PbCd4Te4Se (Imm2)

This crystal was modelled from PbCd4Te5 (Imm2) by replacing 20% of the Te by Se in an ordered pattern.

r2SCAN: meta-GGA DFT (our DFT code), gave the structure
HSE06: hybrid DFT (our DFT code), at the r2SCAN geometry
PBEsol: plane-wave DFT (our DFT code), relaxed for itself
PET-MAD-S 1.6+D3(BJ): machine-learned potential, relaxed for itself

Computing times, on virtual CPUs of a shared AMD EPYC server
Method | k-points | One run
r2SCAN (our DFT code) | 5×5×5 | 3.2 min on 1 CPU
PBEsol (our DFT code) | 5×5×5 | 2 min on 1 CPU
SCAN (VASP) | 5×5×5 | not given
HSE06 (our DFT code) | 3×3×3 | 97 s on 2 CPUs
DD-r2SCANH (our DFT code) | 3×3×3 | 52 s on 4 CPUs
PET-MAD-S 1.6+D3(BJ) | n/a | under 1 s on 1 CPU
One run is the wall time to compute the 10-atom cell from scratch, at fixed geometry with those k-points, plus any analysis of its bands, orbitals and charges, which differs between methods. One run of DD-r2SCANH (our DFT code) leaves out the run for its permittivity.

Spin-orbit coupling is left out of the properties listed below, though the crystal holds Pb and Te.

The crystal is orthorhombic (Imm2). Its primitive cell in fractional coordinates:
a, b, c = 4.683, 6.655, 12.304 Å; α, β, γ = 74.31°, 100.97°, 90°
Cd 0.7958 0.2147 0.5915
Cd 0.2042 0.8062 0.4085
Cd 0.6005 0.4024 0.2009
Cd 0.3995 0.6034 0.7991
Se 0.5 0.6999 0
Te 0.8944 0.3687 0.7888
Te 0.1056 0.1574 0.2112
Te 0.6977 0.5675 0.3953
Te 0.3023 0.9628 0.6047
Pb 0 0.9642 0

Property | r2SCAN | HSE06 | PBEsol | PET-MAD-S 1.6+D3(BJ)
Band gap (eV) | 1.56 | 1.87 | 1.20 | n/a
Formation energy (eV/atom) | −0.530 | n/a | −0.346 | −0.508
Volume per atom (Å³) | 36.18 | n/a | 35.10 | 35.49
Harmonic-mean electron mass (m_e) | 0.356 | n/a | 0.354 | n/a
Harmonic-mean hole mass (m_e) | 2.72 | n/a | 2.62 | n/a
Long-wavelength refractive index | 2.72 | n/a | 2.93 | n/a

In r2SCAN the gap is indirect; the valence edge is mainly Te p and Se p.

At 0 K, r2SCAN finds a vibration that is very soft or unstable.